Relaxed structures: GaAlN2

In GaAlN2, every Ga atom was replaced by Sc or In. Each began in the structure of GaAlN2, and the atoms and the lattice relaxed within its symmetry.

ScAlN2 (Cm), held on the lattice of GaAlN2, relaxed in r2SCAN (VASP):
{"group": "Cm", "cell": {"a": 11.55, "b": 3.146, "c": 5.445, "beta": 118.12}, "sites": [["Al", "2a", 0.2596, 0, 0.5938], ["Al", "2a", 0.4927, 0.5, 0.6576], ["N", "2a", 0.1747, 0, 0.8078], ["N", "2a", 0.2079, 0.5, 0.3963], ["N", "2a", 0.4341, 0.5, 0.2835], ["N", "2a", 0.4448, 0, 0.77], ["Sc", "2a", 0.0077, 0.5, 0.1893], ["Sc", "2a", 0.2385, 0.5, 0.0617]]}

ScAlN2 (Cm), held on the lattice of GaAlN2, relaxed in PBEsol (Quantum ESPRESSO):
{"group": "Cm", "cell": {"a": 11.558, "b": 3.149, "c": 5.447, "beta": 118.1}, "sites": [["Al", "2a", 0.007, 0, 0.6721], ["Al", "2a", 0.241, 0.5, 0.0752], ["N", "2a", 0.0553, 0.5, 0.8821], ["N", "2a", 0.0656, 0, 0.4131], ["N", "2a", 0.2934, 0, 0.9795], ["N", "2a", 0.3243, 0.5, 0.4603], ["Sc", "2a", 0.2606, 0, 0.584], ["Sc", "2a", 0.4928, 0, 0.1737]]}
